Computed properties of InGa2AsBi2 (Cm)

InGa2AsBi2 was modelled from InAl2AsSb2 (Cm; itself made from AlSb by substitution) by replacing Sb by Bi, then replacing Al by Ga.

We optimised the atoms and lattice with plane-wave r2SCAN in VASP, keeping the symmetry. For comparison we relaxed it with PBE (GPAW) and the machine-learned potential PET-OMAD-S.

Computing times, on virtual CPUs of a shared server
Method | k-points | One run
r2SCAN (VASP) | 9×7×9 | not given
r2SCAN (GPAW) | 9×7×9 | 7 min on 8 CPUs
PBE (GPAW) | 9×7×9 | 2.9 min on 8 CPUs
SCAN (VASP) | 9×7×9 | not given
PET-OMAD-S | n/a | under 1 s on 1 CPU
One run is the wall time to compute the 6-atom cell from scratch, at fixed geometry with those k-points, plus any analysis of its bands, orbitals and charges, which differs between methods.

The density of states is a broadened average over interpolated bands, and can be 20% or more from the value at the Fermi level itself. A review of the runs doubts the density of states from r2SCAN (VASP), as the average over energy may be centred away from the program's own Fermi level.

Monoclinic, Cm (No. 8), with a = 14.662 Å, b = 4.404 Å, c = 6.272 Å, β = 114.9°
Ga 2a (0.9972, 0, 0.024), 2a (0.3482, 0, 0.333)
As 2a (0.4925, 0, 0.229)
In 2a (0.6536, 0, 0.638)
Bi 2a (0.8418, 0, 0.583), 2a (0.1667, 0, 0.943)

At 0 K, PET-OMAD-S finds no imaginary vibration in a supercell of 24 atoms.

Method | Formation energy (eV/atom) | Volume per atom (Å³) | Bulk modulus (GPa) | Density of states at E_F (states/eV per atom)
r2SCAN | −0.127 | 30.61 | n/a | 0.05
PBE | −0.074 | 31.87 | n/a | 0.10
PET-OMAD-S | −0.018 | 30.24 | 43 | n/a

It has no band gap in r2SCAN.